Relaxed structures: Y2OS2

Films of Y2OS2 with (001) faces were cut to different thicknesses. Each has the bulk's composition, and bare surfaces. The in-plane lattice was held at the bulk's, and all atoms relaxed.

Y2OS2 (P21/c), relaxed in r2SCAN+rVV10:
{"group": "P2_1/c", "cell": {"a": 8.245, "b": 6.872, "c": 6.845, "beta": 99.64}, "sites": [["O", "4e", 0.1166, 0.5871, 0.1496], ["S", "4e", 0.1807, 0.1331, 0.0751], ["S", "4e", 0.4235, 0.7228, 0.9696], ["Y", "4e", 0.0759, 0.6444, 0.8213], ["Y", "4e", 0.3618, 0.0544, 0.75]]}

The (001) surface of Y2OS2 (P21/c), 6.7 Å film, relaxed in HSE06:
20
Lattice="8.2633 0 0 0 6.8729 0 0 0 19.2981" pbc="T T F"
S 4.239 1.372 6.541
S 0.618 2.585 6.786
O 0.125 6.351 7.434
Y 6.791 0.972 7.541
Y 1.892 0.58 7.943
Y 4.313 3.47 8.094
Y 7.971 4.46 8.42
O 6.256 2.813 8.656
S 5.664 5.821 9.032
S 2.41 5.03 9.226
S 3.539 1.843 10.072
S 0.285 1.052 10.266
O 7.956 4.06 10.643
Y 6.241 2.412 10.878
Y 1.635 3.403 11.204
Y 4.057 6.292 11.355
Y 7.421 5.901 11.757
O 5.824 0.522 11.864
S 5.331 4.287 12.512
S 1.71 5.501 12.757

The (001) surface of Y2OS2 (P21/c), 6.7 Å film, relaxed in PBEsol:
20
Lattice="8.1739 0 0 0 6.8302 0 0 0 19.2981" pbc="T T F"
S 4.235 1.334 6.564
S 0.695 2.589 6.84
O 0.157 6.299 7.42
Y 6.761 0.973 7.577
Y 1.925 0.561 7.954
Y 4.25 3.455 8.08
Y 7.904 4.44 8.444
O 6.198 2.829 8.642
S 5.614 5.812 9.073
S 2.389 5.005 9.267
S 3.495 1.825 10.031
S 0.27 1.018 10.226
O 7.861 4.001 10.656
Y 6.154 2.39 10.854
Y 1.635 3.375 11.218
Y 3.959 6.269 11.344
Y 7.298 5.857 11.721
O 5.728 0.531 11.878
S 5.19 4.241 12.458
S 1.65 5.496 12.734

The (001) surface of Y2OS2 (P21/c), 6.7 Å film, relaxed in r2SCAN:
20
Lattice="8.2809 0 0 0 6.8923 0 0 0 19.2981" pbc="T T F"
S 4.256 1.368 6.538
S 0.629 2.595 6.785
O 0.131 6.366 7.424
Y 6.81 0.974 7.541
Y 1.904 0.58 7.941
Y 4.32 3.482 8.087
Y 7.993 4.473 8.418
O 6.271 2.826 8.651
S 5.684 5.841 9.04
S 2.413 5.045 9.229
S 3.549 1.848 10.069
S 0.278 1.052 10.258
O 7.972 4.067 10.647
Y 6.249 2.42 10.88
Y 1.641 3.41 11.212
Y 4.058 6.312 11.357
Y 7.432 5.918 11.757
O 5.831 0.526 11.874
S 5.332 4.298 12.513
S 1.706 5.524 12.76

The (001) surface of Y2OS2 (P21/c), 6.7 Å film, relaxed in r2SCAN+rVV10:
20
Lattice="8.2471 0 0 0 6.8723 0 0 0 19.2981" pbc="T T F"
S 4.255 1.354 6.537
S 0.662 2.599 6.801
O 0.144 6.344 7.419
Y 6.8 0.974 7.547
Y 1.92 0.571 7.941
Y 4.299 3.48 8.074
Y 7.967 4.462 8.428
O 6.249 2.829 8.644
S 5.664 5.835 9.051
S 2.405 5.031 9.247
S 3.532 1.841 10.051
S 0.273 1.038 10.247
O 7.936 4.043 10.654
Y 6.217 2.41 10.87
Y 1.638 3.393 11.224
Y 4.017 6.301 11.357
Y 7.385 5.898 11.751
O 5.793 0.528 11.879
S 5.275 4.274 12.497
S 1.682 5.519 12.761

The (001) surface of Y2OS2 (P21/c), 10.1 Å film, relaxed in HSE06:
30
Lattice="8.2633 0 0 0 6.8729 0 0 0 22.6484" pbc="T T F"
S 4.291 1.401 6.501
S 0.633 2.606 6.812
O 0.118 6.344 7.374
Y 6.813 0.989 7.557
Y 1.925 0.549 7.843
Y 4.325 3.53 8.052
Y 8.024 4.494 8.461
O 6.265 2.853 8.672
S 5.677 5.853 9.103
S 2.395 5.045 9.248
S 3.482 1.903 9.926
S 0.214 0.929 10.165
O 7.936 4.046 10.695
Y 6.297 2.478 10.876
Y 3.875 6.467 11.233
Y 1.495 3.03 11.416
Y 7.336 5.915 11.772
O 5.698 0.61 11.954
S 5.156 4.365 12.484
S 1.889 5.34 12.722
S 2.975 1.608 13.401
S 7.956 2.417 13.545
O 7.369 6.289 13.977
Y 5.61 1.058 14.188
Y 1.045 0.094 14.597
Y 3.445 3.986 14.806
Y 6.82 4.426 15.091
O 5.252 2.907 15.275
S 4.737 6.042 15.837
S 1.079 4.837 16.147

The (001) surface of Y2OS2 (P21/c), 10.1 Å film, relaxed in PBEsol:
30
Lattice="8.1739 0 0 0 6.8302 0 0 0 22.6484" pbc="T T F"
S 4.282 1.367 6.535
S 0.719 2.601 6.888
O 0.158 6.299 7.382
Y 6.781 0.988 7.596
Y 1.967 0.527 7.886
Y 4.269 3.513 8.05
Y 7.944 4.476 8.487
O 6.215 2.858 8.669
S 5.61 5.834 9.125
S 2.373 4.997 9.313
S 3.478 1.887 9.922
S 0.224 0.915 10.156
O 7.844 4.023 10.699
Y 6.221 2.465 10.872
Y 3.811 6.432 11.261
Y 1.501 3.016 11.387
Y 7.265 5.88 11.776
O 5.642 0.608 11.949
S 5.088 4.33 12.492
S 1.834 5.302 12.726
S 2.94 1.582 13.335
S 7.876 2.418 13.524
O 7.271 6.273 13.979
Y 5.542 1.061 14.162
Y 1.043 0.098 14.598
Y 3.346 3.942 14.763
Y 6.705 4.403 15.052
O 5.154 2.884 15.267
S 4.593 6.016 15.76
S 1.03 4.782 16.114

The (001) surface of Y2OS2 (P21/c), 10.1 Å film, relaxed in r2SCAN:
30
Lattice="8.2809 0 0 0 6.8923 0 0 0 22.6484" pbc="T T F"
S 4.306 1.399 6.493
S 0.643 2.615 6.807
O 0.124 6.36 7.362
Y 6.83 0.991 7.551
Y 1.937 0.55 7.838
Y 4.334 3.543 8.041
Y 8.043 4.506 8.454
O 6.281 2.863 8.665
S 5.692 5.871 9.1
S 2.397 5.058 9.246
S 3.499 1.909 9.923
S 0.215 0.934 10.161
O 7.952 4.057 10.694
Y 6.306 2.487 10.876
Y 3.879 6.484 11.235
Y 1.503 3.038 11.413
Y 7.356 5.933 11.772
O 5.71 0.611 11.955
S 5.167 4.38 12.488
S 1.882 5.356 12.726
S 2.984 1.612 13.402
S 7.97 2.424 13.549
O 7.382 6.309 13.983
Y 5.62 1.06 14.194
Y 1.048 0.097 14.608
Y 3.445 3.996 14.81
Y 6.833 4.437 15.098
O 5.258 2.914 15.287
S 4.738 6.061 15.841
S 1.076 4.845 16.155

The (001) surface of Y2OS2 (P21/c), 10.1 Å film, relaxed in r2SCAN+rVV10:
30
Lattice="8.2471 0 0 0 6.8723 0 0 0 22.6484" pbc="T T F"
S 4.306 1.384 6.496
S 0.681 2.615 6.83
O 0.141 6.34 7.364
Y 6.821 0.99 7.559
Y 1.956 0.54 7.849
Y 4.317 3.538 8.034
Y 8.013 4.496 8.464
O 6.264 2.862 8.661
S 5.669 5.861 9.107
S 2.391 5.037 9.271
S 3.501 1.903 9.919
S 0.223 0.925 10.161
O 7.918 4.045 10.695
Y 6.278 2.478 10.873
Y 3.854 6.468 11.247
Y 1.506 3.032 11.401
Y 7.329 5.914 11.776
O 5.689 0.609 11.954
S 5.137 4.361 12.488
S 1.858 5.34 12.73
S 2.968 1.601 13.377
S 7.938 2.425 13.541
O 7.343 6.298 13.988
Y 5.594 1.06 14.185
Y 1.043 0.102 14.614
Y 3.404 3.976 14.799
Y 6.786 4.426 15.09
O 5.219 2.904 15.285
S 4.679 6.051 15.819
S 1.054 4.82 16.152

The (001) surface of Y2OS2 (P21/c), 13.4 Å film, relaxed in HSE06:
40
Lattice="8.2633 0 0 0 6.8729 0 0 0 25.9987" pbc="T T F"
S 4.291 1.411 6.474
S 0.64 2.617 6.819
O 0.117 6.358 7.362
Y 6.807 0.997 7.546
Y 1.927 0.555 7.834
Y 4.321 3.536 8.032
Y 7.997 4.513 8.445
O 6.259 2.859 8.657
S 5.656 5.864 9.086
S 2.383 5.04 9.254
S 3.5 1.892 9.889
S 0.212 0.93 10.175
O 7.916 4.058 10.663
Y 6.294 2.472 10.863
Y 1.518 3.09 11.323
Y 3.847 6.466 11.26
Y 7.366 5.895 11.808
O 5.723 0.596 11.975
S 5.131 4.355 12.505
S 1.827 5.349 12.773
S 2.965 1.524 13.225
S 7.924 2.518 13.494
O 7.332 6.277 14.023
Y 5.689 0.978 14.191
Y 0.945 0.406 14.738
Y 3.273 3.783 14.676
Y 6.761 4.401 15.136
O 5.139 2.815 15.336
S 4.58 5.943 15.823
S 1.292 4.981 16.11
S 2.409 1.833 16.744
S 7.399 1.009 16.912
O 6.796 4.014 17.342
Y 5.058 2.36 17.554
Y 0.471 3.337 17.967
Y 2.864 6.318 18.165
Y 6.248 5.876 18.453
O 4.674 0.515 18.637
S 4.151 4.256 19.179
S 0.5 5.462 19.525

The (001) surface of Y2OS2 (P21/c), 13.4 Å film, relaxed in PBEsol:
40
Lattice="8.1739 0 0 0 6.8302 0 0 0 25.9987" pbc="T T F"
S 4.29 1.377 6.524
S 0.729 2.612 6.903
O 0.164 6.313 7.383
Y 6.783 0.996 7.598
Y 1.974 0.535 7.888
Y 4.275 3.517 8.046
Y 7.932 4.491 8.483
O 6.218 2.863 8.67
S 5.604 5.842 9.121
S 2.372 5 9.318
S 3.5 1.88 9.906
S 0.232 0.917 10.182
O 7.84 4.03 10.682
Y 6.226 2.459 10.876
Y 1.532 3.071 11.33
Y 3.799 6.424 11.282
Y 7.293 5.858 11.813
O 5.67 0.596 11.981
S 5.064 4.323 12.518
S 1.796 5.322 12.788
S 2.944 1.508 13.211
S 7.849 2.507 13.481
O 7.244 6.234 14.018
Y 5.621 0.972 14.186
Y 0.94 0.406 14.717
Y 3.208 3.759 14.668
Y 6.688 4.371 15.123
O 5.074 2.8 15.316
S 4.508 5.913 15.817
S 1.24 4.95 16.092
S 2.368 1.83 16.681
S 7.31 0.988 16.878
O 6.695 3.967 17.328
Y 4.982 2.339 17.516
Y 0.465 3.313 17.953
Y 2.765 6.295 18.111
Y 6.13 5.834 18.401
O 4.576 0.517 18.616
S 4.011 4.218 19.096
S 0.45 5.453 19.475

The (001) surface of Y2OS2 (P21/c), 13.4 Å film, relaxed in r2SCAN:
40
Lattice="8.2809 0 0 0 6.8923 0 0 0 25.9987" pbc="T T F"
S 4.312 1.41 6.462
S 0.656 2.626 6.812
O 0.128 6.375 7.346
Y 6.829 0.999 7.537
Y 1.944 0.556 7.825
Y 4.334 3.549 8.018
Y 8.021 4.526 8.435
O 6.28 2.87 8.647
S 5.677 5.882 9.081
S 2.389 5.055 9.249
S 3.52 1.898 9.881
S 0.216 0.934 10.168
O 7.936 4.068 10.659
Y 6.307 2.482 10.861
Y 1.529 3.097 11.319
Y 3.854 6.485 11.257
Y 7.386 5.914 11.803
O 5.737 0.599 11.973
S 5.141 4.37 12.503
S 1.825 5.365 12.772
S 2.977 1.528 13.227
S 7.942 2.522 13.496
O 7.345 6.293 14.026
Y 5.697 0.979 14.196
Y 0.948 0.408 14.742
Y 3.273 3.796 14.68
Y 6.776 4.411 15.138
O 5.147 2.824 15.34
S 4.586 5.958 15.831
S 1.282 4.994 16.118
S 2.412 1.837 16.75
S 7.406 1.011 16.917
O 6.803 4.023 17.352
Y 5.062 2.367 17.564
Y 0.468 3.343 17.981
Y 2.858 6.336 18.174
Y 6.254 5.893 18.462
O 4.674 0.517 18.652
S 4.146 4.266 19.187
S 0.49 5.483 19.536

The (001) surface of Y2OS2 (P21/c), 13.4 Å film, relaxed in r2SCAN+rVV10:
40
Lattice="8.2471 0 0 0 6.8723 0 0 0 25.9987" pbc="T T F"
S 4.313 1.392 6.472
S 0.692 2.626 6.836
O 0.146 6.354 7.353
Y 6.821 0.997 7.55
Y 1.964 0.546 7.84
Y 4.319 3.543 8.016
Y 7.996 4.513 8.448
O 6.265 2.868 8.648
S 5.658 5.87 9.095
S 2.387 5.037 9.271
S 3.523 1.894 9.885
S 0.227 0.926 10.172
O 7.908 4.054 10.665
Y 6.28 2.473 10.863
Y 1.533 3.085 11.321
Y 3.836 6.465 11.265
Y 7.358 5.894 11.805
O 5.718 0.598 11.975
S 5.115 4.353 12.508
S 1.812 5.351 12.777
S 2.97 1.521 13.222
S 7.914 2.519 13.491
O 7.312 6.275 14.024
Y 5.671 0.978 14.193
Y 0.946 0.407 14.733
Y 3.249 3.787 14.677
Y 6.749 4.399 15.136
O 5.122 2.819 15.333
S 4.555 5.946 15.826
S 1.259 4.978 16.113
S 2.395 1.836 16.728
S 7.371 1.002 16.904
O 6.764 4.004 17.351
Y 5.033 2.36 17.55
Y 0.463 3.329 17.983
Y 2.818 6.326 18.159
Y 6.208 5.875 18.449
O 4.636 0.519 18.646
S 4.09 4.247 19.163
S 0.47 5.48 19.527
